Crystal record: W2In2PSi (Amm2)

This crystal was modelled from W2Al2BC (Amm2; itself made from MoAlB by substitution) by replacing Al by In, then replacing B by P, then replacing C by Si.

Structure relaxed by PBE+D3(BJ) in the program VASP.

Computing times, on virtual CPUs of a shared server
Method | k-points | One run
PBE+D3(BJ) (VASP) | 12×12×12 | 3.5 min on 16 CPUs
One run is the wall time to compute the 6-atom cell from scratch, at fixed geometry with those k-points, plus any analysis of its bands, orbitals and charges, which differs between methods.

A machine-learned potential finds that this structure, once disturbed, distorts and gains at least 70 meV per atom. The density of states is a broadened average over interpolated bands, and can be 20% or more from the value at the Fermi level itself. The formation energy's elemental references include orthorhombic P.

The crystal is orthorhombic (Amm2). Its primitive cell in JSON:
{"lattice_angstrom": [[-3.0797, 0.0, 0.0], [0.0, 3.2561, 0.0], [0.0, -1.628, -11.046]], "species": ["P", "Si", "In", "In", "W", "W"], "fractional": [[0.0, 0.4518, 0.9035], [0.5, 0.5863, 0.1725], [0.5, 0.7065, 0.4129], [0.0, 0.314, 0.628], [0.0, 0.0307, 0.0613], [0.5, 0.9108, 0.8217]]}

Formation energy (eV/atom): PBE+D3(BJ) gives 0.055
Volume per atom (Å³): PBE+D3(BJ) gives 18.46
Density of states at E_F (states/eV per atom): PBE+D3(BJ) gives 0.48

It has no band gap in PBE+D3(BJ), and the states at the Fermi level are mainly W d.

In PBE+D3(BJ) it is unstable against its elements.